Relaxed structures: VMoPt4

In VMoPt4, a fraction x of the Mo atoms was replaced by Cr. Every composition used one cell of 12 atoms with 2 of these sites, and the atoms and the lattice relaxed.

VMoPt4 (Pmmm), relaxed in GAM (VASP):
{"group": "Pmmm", "cell": {"a": 2.768, "b": 3.914, "c": 8.351}, "sites": [["Mo", "1h", 0.5, 0.5, 0.5], ["Pt", "2q", 0, 0, 0.3351], ["Pt", "2t", 0.5, 0.5, 0.1614], ["V", "1a", 0, 0, 0]]}

VMoPt4 (Pmmm), relaxed in r2SCAN+rVV10 (our DFT code):
{"group": "Pmmm", "cell": {"a": 2.728, "b": 3.886, "c": 8.28}, "sites": [["Mo", "1h", 0.5, 0.5, 0.5], ["Pt", "2q", 0, 0, 0.3351], ["Pt", "2t", 0.5, 0.5, 0.1604], ["V", "1a", 0, 0, 0]]}

VMoPt4 (Pmmm), relaxed in HISS (our DFT code):
{"group": "Pmmm", "cell": {"a": 2.702, "b": 3.884, "c": 8.253}, "sites": [["Mo", "1h", 0.5, 0.5, 0.5], ["Pt", "2q", 0, 0, 0.3358], ["Pt", "2t", 0.5, 0.5, 0.1611], ["V", "1a", 0, 0, 0]]}

VMoPt4 (Pmmm), relaxed in HSE06 (our DFT code):
{"group": "Pmmm", "cell": {"a": 2.717, "b": 3.889, "c": 8.276}, "sites": [["Mo", "1h", 0.5, 0.5, 0.5], ["Pt", "2q", 0, 0, 0.3358], ["Pt", "2t", 0.5, 0.5, 0.1607], ["V", "1a", 0, 0, 0]]}

V2CrMoPt8 (Fmmm), spin-polarized, not the ground state, relaxed in PBEsol (our DFT code):
{"group": "Fmmm", "cell": {"a": 5.419, "b": 7.666, "c": 16.508}, "sites": [["Cr", "4a", 0, 0, 0], ["Mo", "4b", 0, 0, 0.5], ["Pt", "8i", 0, 0, 0.1687], ["Pt", "8i", 0, 0, 0.3297], ["Pt", "16j", 0.25, 0.25, 0.0816], ["V", "8f", 0.25, 0.25, 0.25]]}

V2CrMoPt8 (Fmmm), spin-polarized, not the ground state, relaxed in GAM (VASP) (doubtful):
{"group": "Fmmm", "cell": {"a": 5.532, "b": 7.754, "c": 16.779}, "sites": [["Cr", "4a", 0, 0, 0], ["Mo", "4b", 0, 0, 0.5], ["Pt", "8i", 0, 0, 0.1699], ["Pt", "8i", 0, 0, 0.3306], ["Pt", "16j", 0.25, 0.25, 0.0823], ["V", "8f", 0.25, 0.25, 0.25]]}

V2CrMoPt8 (Fmmm), spin-polarized, not the ground state, relaxed in r2SCAN+rVV10 (our DFT code) (doubtful):
{"group": "Fmmm", "cell": {"a": 5.457, "b": 7.661, "c": 16.668}, "sites": [["Cr", "4a", 0, 0, 0], ["Mo", "4b", 0, 0, 0.5], ["Pt", "8i", 0, 0, 0.1706], ["Pt", "8i", 0, 0, 0.3305], ["Pt", "16j", 0.25, 0.25, 0.0821], ["V", "8f", 0.25, 0.25, 0.25]]}

VCrPt4 (Pmmm), spin-polarized, relaxed in PBEsol (our DFT code):
{"group": "Pmmm", "cell": {"a": 2.696, "b": 3.777, "c": 8.238}, "sites": [["Cr", "1h", 0.5, 0.5, 0.5], ["Pt", "2q", 0, 0, 0.34], ["Pt", "2t", 0.5, 0.5, 0.1616], ["V", "1a", 0, 0, 0]]}

VCrPt4 (Pmmm), spin-polarized, relaxed in HISS (our DFT code) (doubtful):
{"group": "Pmmm", "cell": {"a": 2.774, "b": 3.823, "c": 8.549}, "sites": [["Cr", "1h", 0.5, 0.5, 0.5], ["Pt", "2q", 0, 0, 0.3369], ["Pt", "2t", 0.5, 0.5, 0.1584], ["V", "1a", 0, 0, 0]]}

VCrPt4 (Pmmm), spin-polarized, relaxed in HSE06 (our DFT code) (doubtful):
{"group": "Pmmm", "cell": {"a": 2.773, "b": 3.791, "c": 8.504}, "sites": [["Cr", "1h", 0.5, 0.5, 0.5], ["Pt", "2q", 0, 0, 0.3368], ["Pt", "2t", 0.5, 0.5, 0.1579], ["V", "1a", 0, 0, 0]]}
